Trigonal CsTaF6 from first principles

This crystal was modelled from RbTaF6 (R-3m) by replacing Rb by Cs.

How was it computed?
VASP relaxed the cell in HSE06, with PBE PAW potentials (F, Cs_sv, Ta_pv), a 520 eV cutoff, Gaussian smearing of 0.02 eV, 25% exact exchange screened at 0.2 1/Å, and energies, forces and stresses corrected to twice the k-points along each axis by r2SCAN's change. A copy was also relaxed with r2SCAN (VASP) and the machine-learned potential PET-MAD-S 1.6.

Computing times, on virtual CPUs of a shared Intel Xeon server
Method | k-points | One run
HSE06 (VASP) | 3×3×3 | 7.8 min on 6 CPUs
r2SCAN (VASP) | 6×6×6 | 5.4 min on 2 CPUs
OFR2 (VASP) | 6×6×6 | 2.4 min on 2 CPUs
r2SCAN+rVV10 (VASP) | 6×6×6 | 12 min on 2 CPUs
DD-r2SCANH (VASP) | 3×3×3 | 3.8 min on 6 CPUs
HSE06+BSE (VASP) | 4×4×4 | 7.3 min on 16 CPUs
PET-MAD-S 1.6 | n/a | under 1 s on 1 CPU
One run is the wall time to compute the 8-atom cell from scratch, at fixed geometry with those k-points, plus any analysis of its bands, orbitals and charges, which differs between methods. One run of DD-r2SCANH (VASP) leaves out the run for its permittivity. Semilocal runs correct the energies, forces and stresses of HSE06 (VASP) for a coarse k-mesh, and a single run's time leaves them out. The time of a method with +BSE in its name includes its semilocal bands and screening, but not the run whose gap it borrows.

A machine-learned potential finds that this structure, once disturbed, distorts and gains at least 12 meV per atom. Optical values are for the mean permittivity over polarisations, from direct transitions, broadened by 0.1 eV or more, and lack excitons, local fields and phonons. They have a k-mesh of their own (10×10×10), which can leave them a few per cent off. For HSE06 they come from its own bands, often on a coarser mesh. The onset of absorption is not the band gap. In tests on known crystals, it was typically 23% too low in PBEsol and 8% too low in r2SCAN, but 9% too high with the hybrid HSE06. In tests on transparent crystals, the index at 589 nm was typically 11% too high in PBEsol and 6% too high in r2SCAN, and 3 or 4% off with the hybrid HSE06. The HSE06 k-mesh is coarse, which can put its gap about 0.05 eV off.

Where are the atoms?
The crystal is trigonal, R-3m (No. 166, hexagonal axes), with a = 5.873 Å, c = 16.490 Å. Its sites are F 18h (0.0287, 0.5143, 0.0993); Cs 3a (0, 0, 0); Ta 3b (0, 0, 1/2). Ta has 6 F at 1.91 Å.

What does the calculation predict?
Property | HSE06 | r2SCAN | PET-MAD-S 1.6
Band gap (eV) | 8.57 | 6.95 | n/a
Formation energy (eV/atom) | −3.381 | −3.496 | −3.528
Volume per atom (Å³) | 20.53 | 18.91 | 18.90
Onset of strong absorption (10 per μm), in eV | 8.88 | 7.25 | n/a
Reflectance at 589 nm (%) | 3.1 | 4.4 | n/a
Refractive index at 589 nm | 1.43 | 1.53 | n/a

In HSE06 the gap is nearly direct. The hybrid DD-r2SCANH in the program VASP disagrees on the band gap, giving 12.41 eV. Excitons were added by the Bethe-Salpeter equation (HSE06+BSE, in VASP), on PBEsol bands moved rigidly to the gap of HSE06. In tests, such excitons' binding energies lay up to 35% above those of published calculations. The ions are held still. In a polar crystal their screening weakens the real binding, at times severalfold if it is well under 1 eV. The equation's k-mesh and limited bands can put its refractive index 5% off, or 10% near the absorption edge. HSE06's gap is often 1 to 3 eV too narrow in a wide-gap crystal, and about 1 eV in a thin film, which puts the excitons too low by as much, and an index up to 15% too high. In HSE06+BSE, the lowest direct exciton's binding energy is 4.28 eV, the lowest bright exciton's energy is 4.81 eV, the onset of strong absorption is 6.45 eV and the mean refractive index at 589 nm is 1.52. The binding energy counts from the smallest direct gap, and that exciton is dark or weak.

What is known of its stability?
At 0 K, PET-MAD-S 1.6 finds almost no stiffness against one strain.